Computed properties of YTiNb2Ge2 (P4mm)

YTiNb2Ge2 was built from YScNb2Ge2 (P4mm) by replacing Sc by Ti.

How was it computed?
Our DFT code relaxed the cell in r2SCAN, with our DFT code's soft PAW datasets, plane waves to 500 eV, Gaussian smearing of 0.1 eV. A copy was also relaxed with the hybrid HSE06 (our DFT code).

Computing times, on virtual CPUs of a shared AMD EPYC server
Method | k-points | One run
r2SCAN (our DFT code) | 9×9×5 | 51 s on 1 CPU
SCAN (VASP) | 9×9×5 | not given
HSE06 (our DFT code) | 7×7×4 | 2 min on 2 CPUs
HSEsol (our DFT code) | 7×7×4 | 77 s on 2 CPUs
One run is the wall time to compute the 6-atom cell from scratch, at fixed geometry with those k-points, plus any analysis of its bands, orbitals and charges, which differs between methods.

The plasma energy is the unscreened one, from the bands' slopes on the Fermi surface, which was sampled on a fine grid of its own, and not on the k-mesh. It is not the plasmon's energy, which is shifted by transitions between bands. Among metals that have been measured, Drude fits to optical data mostly come within 10% of such values for simple and noble metals. They are up to about 40% lower for transition metals and their compounds, and lower still for strongly correlated ones. The mean over directions is a root mean square. The product ρλ of resistivity and mean free path follows from the Fermi surface alone, which was sampled on a fine grid of its own, and not on the k-mesh. It assumes one mean free path λ for all electrons, and gives neither ρ nor λ by itself. The smaller it is, the less resistivity a thin film's or wire's surfaces add. As a guide to real films it is rough: among metals that have been measured, fits to resistivity against thickness match it for some, and are larger for most, at times tenfold. The mean over directions is a harmonic one. HSE06 tends to make a metal's bands too wide and its moments too large, so a GGA is often nearer to measurement.

Where are the atoms?
The crystal is tetragonal (P4mm). Its primitive cell in fractional coordinates:
a, b, c = 3.893, 3.893, 7.608 Å; α, β, γ = 90°, 90°, 90°
Ti 0.5 0.5 0.3021
Ge 0 0 0.3775
Ge 0.5 0.5 0.8934
Y 0 0 0.0075
Nb 0.5 0 0.6344
Nb 0 0.5 0.6344

What is known of its stability?
At 0 K, PBEsol in our DFT code finds it unstable against strain, though PBEsol in the program VASP finds no imaginary vibration at the zone centre.

What does the calculation predict?
Formation energy (eV/atom): r2SCAN gives −0.594, HSE06 gives −0.614
Volume per atom (Å³): r2SCAN gives 19.22, HSE06 gives 19.04
Drude plasma energy (mean over directions), in eV: r2SCAN gives 3.27
Resistivity times mean free path, ρλ (mean over directions), in 10⁻¹⁶ Ω m²: r2SCAN gives 16.0

It has no band gap in r2SCAN, and the states at the Fermi level are mainly Ti d and Nb d. It has none in HSE06 or HSEsol either.